Computed properties of TiAuIn2 (P4/mmm)

This crystal was modelled from TiAuAl2 (P4/mmm) by replacing Al by In.

Method
We optimised the atoms and lattice with plane-wave r2SCAN in our DFT code, keeping the symmetry. We then ran RPA@r2SCAN (VASP) on the result. For comparison we relaxed it with the hybrid HSE06 (our DFT code) and PBEsol (our DFT code).

Computing times, on virtual CPUs of a shared AMD EPYC server
Method | k-points | One run
r2SCAN (our DFT code) | 9×9×9 | 27 s on 1 CPU
r2SCAN (GPAW) | 9×9×9 | not given
PBEsol (our DFT code) | 9×9×9 | 23 s on 1 CPU
r2SCAN+rVV10 (VASP) | 9×9×9 | not given
MS-PBEl (VASP) | 9×9×9 | not given
HSE06 (our DFT code) | 7×7×7 | 40 s on 2 CPUs
RPA@r2SCAN (VASP) | n/a | not given
PBEsol+DMFT (w2dynamics) | 14×12×12 | not given
One run is the wall time to compute the 4-atom cell from scratch, at fixed geometry with those k-points, plus any analysis of its bands, orbitals and charges, which differs between methods. The RPA's time for a cell covers about twenty starts of its program, on the primitive cell and several k-meshes, which count as one run. DMFT's k-points and times are for primitive cells, which can have fewer atoms, and one run covers its bands and all the iterations of its loop.

The RPA's numerical error is about 5 meV per atom in a crystal with a clear gap and 15 in one without, or at times three times that, so it doesn't resolve smaller differences. HSE06 tends to make a metal's bands too wide and its moments too large, so a GGA is often nearer to measurement. The density of states is a broadened average over interpolated bands, and can be 20% or more from the value at the Fermi level itself.

Structure
The crystal is tetragonal (P4/mmm). Its primitive cell in JSON:
{"lattice_angstrom": [[4.3271, 0.0, 0.0], [0.0, 4.3271, 0.0], [0.0, 0.0, 4.0869]], "species": ["In", "In", "Ti", "Au"], "fractional": [[0.0, 0.5, 0.5], [0.5, 0.0, 0.5], [0.0, 0.0, 0.0], [0.5, 0.5, 0.0]]}

Properties
Property | r2SCAN | HSE06 | PBEsol | RPA@r2SCAN
Formation energy (eV/atom) | −0.284 | −0.240 | −0.273 | −0.265
Volume per atom (Å³) | 19.13 | 19.11 | 18.71 | n/a
Bulk modulus (GPa) | n/a | 108 | 113 | n/a
Density of states at E_F (states/eV per atom) | 0.54 | 0.46 | 0.55 | n/a
Shear modulus (GPa) | n/a | 43 | 47 | n/a
Debye temperature from elasticity (K) | n/a | 254 | 264 | n/a
Highest phonon at Γ (cm⁻¹) | 226 | 230 | 227 | n/a

It has no band gap in r2SCAN, and the states at the Fermi level are mainly Ti d. It has none in HSE06 either. Local-orbital BLYP in the program SIESTA disagrees on the volume per atom, giving 20.92 Å³. Dynamical mean-field theory (PBEsol+DMFT in w2dynamics; U = 3.7 eV and J = 0.57 eV on Ti d) describes the paramagnet at 600 K. Such results depend on U and J. The paramagnet is a Fermi liquid. It has a mass enhancement of 1.2 and no large unscreened d moment.

Stability
At 0 K, r2SCAN finds no imaginary vibration at the zone centre.